Relaxed structures: Ba2Mn2Sb2O

A uniaxial stress strained Ba2Mn2Sb2O along [0001]. Positive strain is tensile. Indices refer to the conventional cell of the ordered crystal (P63/mmc). The atoms and the rest of the lattice relaxed, so that the only stress is the imposed one.

Ba2Mn2Sb2O (P63/mmc), spin-polarized, relaxed in PBE (VASP):
{"group": "P6_3/mmc", "cell": {"a": 4.743, "c": 20.111}, "sites": [["Ba", "2a", 0, 0, 0], ["Ba", "2b", 0, 0, 0.25], ["Mn", "4f", "1/3", "2/3", 0.1499], ["O", "2c", "1/3", "2/3", 0.25], ["Sb", "4f", "1/3", "2/3", 0.6141]]}

Ba2Mn2Sb2O (P63/mmc), -0.5% uniaxial strain along [0001], spin-polarized, relaxed in PBE (VASP):
{"group": "P6_3/mmc", "cell": {"a": 4.748, "c": 20.01}, "sites": [["Ba", "2a", 0, 0, 0], ["Ba", "2b", 0, 0, 0.25], ["Mn", "4f", "1/3", "2/3", 0.1496], ["O", "2c", "1/3", "2/3", 0.25], ["Sb", "4f", "1/3", "2/3", 0.6141]]}

Ba2Mn2Sb2O (P63/mmc), -1% uniaxial strain along [0001], spin-polarized, relaxed in PBE (VASP):
{"group": "P6_3/mmc", "cell": {"a": 4.753, "c": 19.91}, "sites": [["Ba", "2a", 0, 0, 0], ["Ba", "2b", 0, 0, 0.25], ["Mn", "4f", "1/3", "2/3", 0.1493], ["O", "2c", "1/3", "2/3", 0.25], ["Sb", "4f", "1/3", "2/3", 0.614]]}

Ba2Mn2Sb2O (P63/mmc), -1.5% uniaxial strain along [0001], spin-polarized, relaxed in PBE (VASP):
{"group": "P6_3/mmc", "cell": {"a": 4.758, "c": 19.809}, "sites": [["Ba", "2a", 0, 0, 0], ["Ba", "2b", 0, 0, 0.25], ["Mn", "4f", "1/3", "2/3", 0.149], ["O", "2c", "1/3", "2/3", 0.25], ["Sb", "4f", "1/3", "2/3", 0.614]]}

Ba2Mn2Sb2O (P63/mmc), -1.5% uniaxial strain along [0001], other dimensions held, spin-polarized, relaxed in PBE (VASP):
{"group": "P6_3/mmc", "cell": {"a": 4.743, "c": 19.809}, "sites": [["Ba", "2a", 0, 0, 0], ["Ba", "2b", 0, 0, 0.25], ["Mn", "4f", "1/3", "2/3", 0.149], ["O", "2c", "1/3", "2/3", 0.25], ["Sb", "4f", "1/3", "2/3", 0.6139]]}
